Crystal record: SrErMn10 (Pmmm)

The starting structure is that of CeLaNi10 (Pmmm), with Ce replaced by Er, Ni replaced by Mn, and La replaced by Sr.

VASP relaxed the atoms and the lattice in PBE, with PBE PAW potentials (Mn_pv, Sr_sv, Er_3), a 520 eV cutoff, Gaussian smearing of 0.1 eV and 7×5×3 k-points along the computed cell's own vectors. The spins are collinear and spin–orbit coupling is left out, so no moment has an orbital part. An atom's moment is the part within a sphere round it, so the atoms' moments needn't add up to the cell's. In a test, such moments on V to Ni lay typically 0.2 to 0.4 μB from measured ordered moments. In a test, a search of spin orders like the one below ended with antiparallel spins for three in four known antiferromagnets, and with parallel ones for seven in eight ferromagnets.

Computing times, on virtual CPUs of a shared Intel Xeon server
Method | k-points | Work | Runs | Total CPU time
PBE (VASP) | 7×5×3 | 1 cell of 12 atoms, relaxed | 12 | 53 h
A total includes any relaxation, mostly from another method's geometry, and further runs for band edges, spin states, other properties or references, whose cells and meshes can differ.

The 4f electrons of Er are frozen in the core, as in Er³⁺, so no computed moment includes theirs. By Hund's rules the free ion has 9 μB, from spin and orbit together, and a crystal's field can lower that. The PBE formation energy is against the pure elements, each relaxed by the same method, and has no fitted corrections. In a test on known compounds, such values lay typically 0.05 eV per atom from measured enthalpies, and over 0.18 in one case of ten.

The crystal is orthorhombic (Pmmm). Its 12-atom cell in extended XYZ format, in Å:
12
Lattice="3.8832 0 0 0 5.1985 0 0 0 9.2689" pbc="T T T"
Mn 0 2.599 2.818
Mn 0 0 7.824
Mn 0 0 1.445
Mn 0 2.599 6.451
Mn 1.942 2.599 4.634
Mn 1.942 0 0
Mn 1.942 3.881 2.202
Mn 1.942 1.317 7.067
Mn 1.942 1.317 2.202
Mn 1.942 3.881 7.067
Sr 0 0 4.634
Er 0 2.599 0

Spin moments in μB, without the 4f electrons of Er, in the same order of atoms:
PBE: 2.35 2.22 2.22 2.35 3.27 −1.75 −2.20 −2.20 −2.20 −2.20 0.00 0.19

Net spin moment of the 12-atom cell, without the 4f electrons of Er: PBE gives 2.04 μB
Formation energy: PBE gives 0.239 eV/atom
Volume: PBE gives 15.59 Å³ per atom

In PBE the state given has antiparallel spins that don't cancel, and no gap or one of under 0.1 eV. Its spins started with sizes of 4 μB on Mn. The crystal was first relaxed from a start with parallel spins, and one other pattern of signs was then tried at that geometry. The first state is the one given. The other had antiparallel spins that don't cancel, with a net moment of 4.07 μB for this cell, and lay 1 meV per atom of Mn above it. So small a difference leaves the true order open. The relaxation kept the symmetry of the atoms and their starting spins. Any distortions of under 0.02 Å were then averaged out.

As the formation energy is positive, the crystal is unstable against its elements in this method.